Relaxed structures: TaNb2MoSe8

One point defect at a time was put into TaNb2MoSe8: Se vacancy (site 1 of 4); Se vacancy (site 3 of 4); Mo-on-Se antisite (site 4 of 4). The perfect cell has 24 atoms. Its lattice was held, and the atoms relaxed.

TaNb2MoSe8 (Pmm2), relaxed in r2SCAN+rVV10 (VASP):
{"group": "Pmm2", "cell": {"a": 3.427, "b": 12.972, "c": 5.947}, "sites": [["Mo", "1c", 0.5, 0, 0.3356], ["Nb", "1b", 0, 0.5, 0.1773], ["Nb", "1d", 0.5, 0.5, 0.6577], ["Se", "2g", 0, 0.125, 0.1693], ["Se", "2g", 0, 0.3732, 0.836], ["Se", "2h", 0.5, 0.1278, 0.6632], ["Se", "2h", 0.5, 0.3685, 0.3323], ["Ta", "1a", 0, 0, 0.8279]]}

TaNb2MoSe8 (Pmm2), relaxed in rev-vdW-DF2 (VASP):
{"group": "Pmm2", "cell": {"a": 3.414, "b": 12.853, "c": 5.922}, "sites": [["Mo", "1c", 0.5, 0, 0.3338], ["Nb", "1b", 0, 0.5, 0.1681], ["Nb", "1d", 0.5, 0.5, 0.6658], ["Se", "2g", 0, 0.1284, 0.1702], ["Se", "2g", 0, 0.3685, 0.834], ["Se", "2h", 0.5, 0.1302, 0.6629], ["Se", "2h", 0.5, 0.3677, 0.3334], ["Ta", "1a", 0, 0, 0.8312]]}

A neutral Se vacancy (site 1 of 4) in TaNb2MoSe8 (Pmm2), 24-atom cell, relaxed in r2SCAN+rVV10 (VASP):
23
Lattice="-6.8543 0 0 3.4272 0 5.9466 0 12.972 0" pbc="T T T"
Se -3.42 4.717 0.989
Se -0.007 4.717 0.989
Se -3.405 8.184 0.999
Se -0.022 8.184 0.999
Ta -3.472 12.962 1.014
Ta 0.045 12.962 1.014
Nb -5.141 6.447 1.749
Se -1.714 1.616 2.005
Se -5.141 1.674 2.002
Nb -1.714 6.449 1.981
Se -5.141 11.279 1.999
Se -1.714 11.337 2.005
Se -1.714 8.188 3.936
Mo 1.714 12.962 3.924
Se -1.714 4.713 3.956
Se 1.714 5.241 3.961
Mo -1.714 12.964 3.987
Se -3.444 1.615 4.937
Se 0.017 1.615 4.937
Se -3.442 11.34 4.938
Se 0.014 11.34 4.938
Nb -3.226 6.45 5.067
Nb -0.201 6.45 5.067

A neutral Se vacancy (site 1 of 4) in TaNb2MoSe8 (Pmm2), 24-atom cell, relaxed in rev-vdW-DF2 (VASP):
23
Lattice="-6.8275 0 0 3.4137 0 5.9216 0 12.8531 0" pbc="T T T"
Se -3.411 4.643 0.984
Se -0.002 4.643 0.984
Se -3.393 8.14 0.994
Se -0.02 8.14 0.994
Ta -3.428 12.85 0.997
Ta 0.014 12.85 0.997
Nb -5.121 6.39 1.757
Se -5.121 1.677 2
Se -1.707 1.658 1.998
Nb -1.707 6.388 1.972
Se -5.121 11.171 1.995
Se -1.707 11.19 1.998
Se -1.707 4.639 3.943
Se 1.707 5.116 3.945
Se -1.707 8.144 3.92
Mo 1.707 12.846 3.937
Mo -1.707 0 3.957
Se -3.421 1.647 4.914
Se 0.008 1.647 4.914
Se -3.416 11.201 4.916
Se 0.002 11.201 4.916
Nb -3.227 6.391 5.039
Nb -0.187 6.391 5.039

A neutral Se vacancy (site 3 of 4) in TaNb2MoSe8 (Pmm2), 24-atom cell, relaxed in r2SCAN+rVV10 (VASP):
23
Lattice="-6.8543 0 0 3.4272 0 5.9466 0 12.972 0" pbc="T T T"
Se -3.427 4.715 0.987
Se 0 5.24 0.992
Se -3.427 8.181 0.97
Ta -3.427 12.966 1.008
Ta 0 12.964 1.012
Se -5.142 1.648 1.996
Se -1.712 1.648 1.996
Se -5.141 11.312 1.998
Se -1.714 11.312 1.998
Nb -4.942 6.445 2.102
Nb -1.912 6.445 2.102
Mo -1.718 12.968 3.948
Mo 1.718 12.968 3.948
Se -1.708 4.712 3.97
Se 1.708 4.712 3.97
Se -1.693 8.184 3.98
Se 1.693 8.184 3.98
Nb -3.427 6.446 4.725
Se -3.427 1.618 4.934
Se 0 1.615 4.934
Se -3.427 11.344 4.932
Se 0 11.344 4.934
Nb 0 6.448 4.958

A neutral Se vacancy (site 3 of 4) in TaNb2MoSe8 (Pmm2), 24-atom cell, relaxed in rev-vdW-DF2 (VASP):
23
Lattice="-6.8275 0 0 3.4137 0 5.9216 0 12.8531 0" pbc="T T T"
Se -3.414 4.643 0.988
Se 0 5.12 0.99
Se -3.414 8.139 0.97
Ta 0 12.847 0.996
Ta -3.414 12.851 0.997
Se -5.123 1.672 1.988
Se -1.705 1.672 1.988
Se -5.12 11.179 1.991
Se -1.708 11.179 1.991
Nb -4.936 6.389 2.088
Nb -1.892 6.389 2.088
Mo -1.712 0.001 3.935
Mo 1.712 0.001 3.935
Se -1.704 4.639 3.954
Se 1.704 4.639 3.954
Se -1.688 8.142 3.965
Se 1.688 8.142 3.965
Nb -3.414 6.388 4.723
Se -3.414 1.647 4.911
Se 0 1.642 4.909
Nb 0 6.389 4.939
Se -3.414 11.205 4.906
Se 0 11.209 4.909

A neutral Mo-on-Se antisite (site 4 of 4) in TaNb2MoSe8 (Pmm2), 24-atom cell, relaxed in r2SCAN+rVV10 (VASP):
24
Lattice="-6.8543 0 0 3.4272 0 5.9466 0 12.972 0" pbc="T T T"
Se -3.408 8.098 0.95
Se -0.019 8.098 0.95
Se -3.428 4.705 0.963
Se 0.001 4.705 0.963
Ta -3.53 0.094 1.075
Ta 0.103 0.094 1.075
Nb -5.141 6.432 1.857
Nb -1.714 6.405 1.949
Se -5.141 11.273 2.042
Se -1.714 11.404 2.05
Se -1.714 1.732 2.065
Mo -5.141 1.877 2.177
Mo 1.714 0.106 3.888
Se -1.714 4.715 3.907
Se 1.714 4.766 3.887
Se 1.714 8.012 3.93
Se -1.714 8.097 3.915
Mo -1.714 0.047 3.998
Se -3.399 1.715 4.949
Se -0.028 1.715 4.949
Nb -3.355 6.394 4.948
Nb -0.072 6.394 4.948
Se -3.409 11.419 4.962
Se -0.018 11.419 4.962

A neutral Mo-on-Se antisite (site 4 of 4) in TaNb2MoSe8 (Pmm2), 24-atom cell, relaxed in rev-vdW-DF2 (VASP):
24
Lattice="-6.8275 0 0 3.4137 0 5.9216 0 12.8531 0" pbc="T T T"
Se -3.422 4.634 0.974
Se 0.008 4.634 0.974
Se -3.399 8.059 0.961
Se -0.015 8.059 0.961
Ta -3.516 0.095 1.057
Ta 0.103 0.095 1.057
Nb -5.121 6.379 1.89
Se -1.707 1.747 2.043
Nb -1.707 6.346 1.958
Se -5.121 11.127 2.017
Se -1.707 11.259 2.02
Mo -5.121 1.895 2.143
Mo 1.707 0.099 3.85
Se -1.707 4.646 3.913
Se 1.707 4.686 3.894
Se 1.707 7.994 3.932
Se -1.707 8.058 3.92
Mo -1.707 0.035 3.96
Se -3.383 1.726 4.906
Se -0.031 1.726 4.906
Nb -3.363 6.34 4.935
Nb -0.051 6.34 4.935
Se -3.401 11.276 4.927
Se -0.012 11.276 4.927
